Relaxed structures: Ga6PAs3Sb2

One point defect at a time was put into Ga6PAs3Sb2: Ga vacancy (site 2 of 6); As vacancy (site 1 of 3). The perfect cell has 36 atoms. Its lattice was held, and the atoms relaxed.

Ga6PAs3Sb2 (P3m1), relaxed in PBE (VASP):
{"group": "P3m1", "cell": {"a": 4.137, "c": 20.469}, "sites": [["As", "1a", 0, 0, 0.3799], ["As", "1a", 0, 0, 0.7032], ["As", "1b", "1/3", "2/3", 0.5415], ["Ga", "1a", 0, 0, 0.1584], ["Ga", "1a", 0, 0, 0.5025], ["Ga", "1a", 0, 0, 0.8246], ["Ga", "1b", "1/3", "2/3", 0.0068], ["Ga", "1b", "1/3", "2/3", 0.341], ["Ga", "1b", "1/3", "2/3", 0.6638], ["P", "1a", 0, 0, 0.0416], ["Sb", "1b", "1/3", "2/3", 0.2095], ["Sb", "1b", "1/3", "2/3", 0.8754]]}

A neutral Ga vacancy (site 2 of 6) in Ga6PAs3Sb2 (P3m1), 36-atom cell, spin-polarized, relaxed in PBE (VASP):
{"group": "P31m", "cell": {"a": 7.165, "c": 20.469}, "sites": [["As", "1a", 0, 0, 0.2836], ["As", "1a", 0, 0, 0.6205], ["As", "2b", "1/3", "2/3", 0.2948], ["As", "2b", "1/3", "2/3", 0.6188], ["As", "3c", 0, 0.6682, 0.4561], ["Ga", "1a", 0, 0, 0.4967], ["Ga", "1a", 0, 0, 0.8413], ["Ga", "2b", "1/3", "2/3", 0.1722], ["Ga", "2b", "1/3", "2/3", 0.4949], ["Ga", "2b", "1/3", "2/3", 0.8465], ["Ga", "3c", 0, 0.6652, 0.6588], ["Ga", "3c", 0, 0.6724, 0.9984], ["Ga", "3c", 0, 0.6774, 0.3317], ["P", "1a", 0, 0, 0.9572], ["P", "2b", "1/3", "2/3", 0.9633], ["Sb", "3c", 0, 0.6635, 0.7915], ["Sb", "3c", 0, 0.7284, 0.1302]]}

A neutral As vacancy (site 1 of 3) in Ga6PAs3Sb2 (P3m1), 36-atom cell, spin-polarized, relaxed in PBE (VASP):
{"group": "P31m", "cell": {"a": 7.165, "c": 20.469}, "sites": [["As", "1a", 0, 0, 0.6164], ["As", "2b", "1/3", "2/3", 0.2879], ["As", "2b", "1/3", "2/3", 0.6154], ["As", "3c", 0, 0.6663, 0.4512], ["Ga", "1a", 0, 0, 0.2978], ["Ga", "1a", 0, 0, 0.4926], ["Ga", "1a", 0, 0, 0.8373], ["Ga", "2b", "1/3", "2/3", 0.1659], ["Ga", "2b", "1/3", "2/3", 0.4919], ["Ga", "2b", "1/3", "2/3", 0.8432], ["Ga", "3c", 0, 0.6601, 0.3269], ["Ga", "3c", 0, 0.6651, 0.6558], ["Ga", "3c", 0, 0.674, 0.9952], ["P", "1a", 0, 0, 0.9532], ["P", "2b", "1/3", "2/3", 0.9604], ["Sb", "3c", 0, 0.6629, 0.7883], ["Sb", "3c", 0, 0.7271, 0.127]]}
